PdAg2Sn (Fm-3m)

PdAg2Sn was modelled from PdNi2Sn (Fm-3m; itself made from Ni2CuSn by substitution) by replacing Ni by Ag.

We optimised the atoms and lattice with plane-wave PBEsol in GPAW, keeping the symmetry. For comparison we relaxed it with the machine-learned potential PET-OMat-S and RPBE (VASP).

Computing times, on virtual CPUs of a shared server
Method | k-points | One run
PBEsol (GPAW) | 11×11×11 | 74 s on 2 CPUs
RPBE (VASP) | 11×11×11 | not given
PET-OMat-S | n/a | under 1 s on 1 CPU
One run is the wall time to compute the 4-atom cell from scratch, at fixed geometry with those k-points, plus any analysis of its bands, orbitals and charges, which differs between methods.

A machine-learned potential finds that this structure, once disturbed, distorts and gains at least 106 meV per atom. The density of states is a broadened average over interpolated bands, and can be 20% or more from the value at the Fermi level itself. The Fermi velocity is from interpolated bands, which at times puts it 10 to 20% too low.

The crystal is cubic (Fm-3m). Its primitive cell in POSCAR format:
PdAg2Sn
1.0
0 3.26 3.26
3.26 0 3.26
3.26 3.26 0
Ag Pd Sn
2 1 1
Direct
0.25 0.25 0.25
0.75 0.75 0.75
0 0 0
0.5 0.5 0.5

Method | Formation energy (eV/atom) | Volume per atom (Å³) | Density of states at E_F (states/eV per atom) | Mean Fermi velocity (10⁵ m/s)
PBEsol | −0.108 | 17.32 | 0.35 | 9.4
PET-OMat-S | −0.099 | 18.51 | n/a | n/a
RPBE | −0.066 | 19.15 | 0.36 | 8.8

It has no band gap in PBEsol.

At 0 K, PET-OMat-S finds it unstable against strain.